Relaxed structures: WMoS4

Sheets with different numbers of (010) layers were taken from layered WMoS4, stacked as in the bulk. Indices refer to the conventional cell of the ordered crystal (Pmmn). On the hexagonal axes of the simpler crystal in which Mo and W aren't told apart, (010) is of the type {0001}. Each sheet stands free in vacuum, and its atoms and in-plane lattice relaxed.

A sheet of WMoS4 (Pmmn), 1 layer, relaxed in r2SCAN+D3(BJ) (VASP):
6
Lattice="5.496 0 0 0 3.1723 0 0 0 16.1462" pbc="T T F"
S 2.286 0 6.514
S 5.039 1.586 6.516
W 0.463 0 8.073
Mo 3.199 1.586 8.073
S 2.286 0 9.632
S 5.039 1.586 9.63

A sheet of WMoS4 (Pmmn), 1 layer, relaxed in rev-vdW-DF2 (VASP):
6
Lattice="5.4869 0 0 0 3.167 0 0 0 16.1462" pbc="T T F"
S 2.284 0 6.501
S 5.029 1.584 6.501
W 0.461 0 8.073
Mo 3.194 1.584 8.073
S 2.284 0 9.645
S 5.029 1.584 9.645

A sheet of WMoS4 (Pmmn), 2 layers, relaxed in r2SCAN+D3(BJ) (VASP):
12
Lattice="5.4935 0 0 0 3.1708 0 0 0 22.3254" pbc="T T F"
S 2.286 0 6.501
S 5.038 1.585 6.503
W 0.464 0 8.06
Mo 3.198 1.585 8.06
S 2.286 0 9.619
S 5.037 1.585 9.616
S 0.456 0 12.709
S 3.208 1.585 12.707
Mo 2.295 0 14.265
W 5.03 1.585 14.265
S 0.456 0 15.822
S 3.208 1.585 15.824

A sheet of WMoS4 (Pmmn), 2 layers, relaxed in rev-vdW-DF2 (VASP):
12
Lattice="5.4882 0 0 0 3.1678 0 0 0 22.3254" pbc="T T F"
S 2.284 0 6.49
S 5.03 1.584 6.491
W 0.461 0 8.062
Mo 3.195 1.584 8.062
S 2.284 0 9.636
S 5.03 1.584 9.636
S 0.459 0 12.69
S 3.204 1.584 12.689
Mo 2.293 0 14.263
W 5.027 1.584 14.263
S 0.458 0 15.835
S 3.204 1.584 15.835
